Relaxed structures: Sn4As3

Films of Sn4As3 with (10-11) faces were cut to different thicknesses. Each has the bulk's composition, and bare surfaces. The in-plane lattice was held at the bulk's, and all atoms relaxed.

The (10-11) surface of Sn4As3 (R-3m), 3.5 Å film, relaxed in PBEsol:
7
Lattice="12.1846 0.0021 0 -0.6844 4.0239 0 0 0 16.021" pbc="T T F"
Sn 7.023 1.194 6.741
As 2.693 0.458 7.27
Sn 0.724 2.193 7.524
As 5.408 2.99 8.011
Sn 10.092 3.786 8.497
As 8.807 1.498 8.751
Sn 4.477 0.761 9.28
